Computed properties of TiNiCo5 (P4/mmm)

TiNiCo5 was modelled from TiNiAl5 (P4/mmm) by replacing Al by Pt, then replacing Pt by Co.

We optimised the atoms and lattice with plane-wave r2SCAN in our DFT code, keeping the symmetry. We then ran optB86b-vdW+SOC (VASP) on the result. For comparison we relaxed it with PBEsol (our DFT code).

Computing times, on virtual CPUs of a shared AMD EPYC server
Method | k-points | One run
r2SCAN (our DFT code) | 10×10×6 | 1.9 min on 1 CPU
PBEsol (our DFT code) | 10×10×6 | 67 s on 1 CPU
optB86b-vdW+SOC (VASP) | 10×10×6 | not given
r2SCAN (our DFT code, second run) | 10×10×6 | 79 s on 1 CPU
PBEsol+DMFT (w2dynamics) | 10×10×6 | not given
One run is the wall time to compute the 7-atom cell from scratch, at fixed geometry with those k-points, plus any analysis of its bands, orbitals and charges, which differs between methods. DMFT's k-points and times are for primitive cells, which can have fewer atoms, and one run covers its bands and all the iterations of its loop.

A machine-learned potential finds that this structure, once disturbed, distorts and gains at least 246 meV per atom. r2SCAN tends to overstate a metal's moments. Bulk TiNiCo5 was computed with parallel spins. At its relaxed geometry under PBEsol, one antiparallel start ends about 30 meV per magnetic atom higher, and no other order was tried. That test may not hold for r2SCAN, which finds much larger moments.

The crystal is tetragonal (P4/mmm). Its primitive cell in POSCAR format:
TiNiCo5
1.0
2.4533 0 2.4533
2.4533 0 -2.4533
0 7.1248 0
Co Ti Ni
5 1 1
Direct
0.5 0.5 0
0 0.5 0.2749
0 0.5 0.7251
0.5 0 0.2749
0.5 0 0.7251
0 0 0
0 0 0.5

Property | Method and value
Formation energy (eV/atom) | PBEsol gives 0.175
Spin moment per atom (μB) | PBEsol gives 1.04, optB86b-vdW+SOC gives 1.05
Volume per atom (Å³) | PBEsol gives 11.81
Bulk modulus (GPa) | PBEsol gives 188

The force field EAM disagrees on the volume per atom, giving 13.01 Å³. The hybrid HSE06 in our DFT code has no result, as its electronic state failed the program's own checks. The hybrid HSE12 in our DFT code has no result, as its electronic state failed the program's own checks. Dynamical mean-field theory (PBEsol+DMFT in w2dynamics; U = 7.3 eV and J = 0.88 eV on Co d; U = 8.5 eV and J = 0.93 eV on Ni d; U = 3.7 eV and J = 0.57 eV on Ti d) describes the paramagnet at 600 K. Such results depend on U and J. The paramagnet is a Fermi liquid. It has a mass enhancement of 2.4 and unscreened d moments of up to 0.9 μB.

At 0 K, r2SCAN finds no imaginary vibration at the zone centre, though the machine-learned potential PET-OMat-S finds it unstable, with imaginary vibration in a supercell of 56 atoms (down to 75i cm⁻¹). In r2SCAN it is unstable against its elements.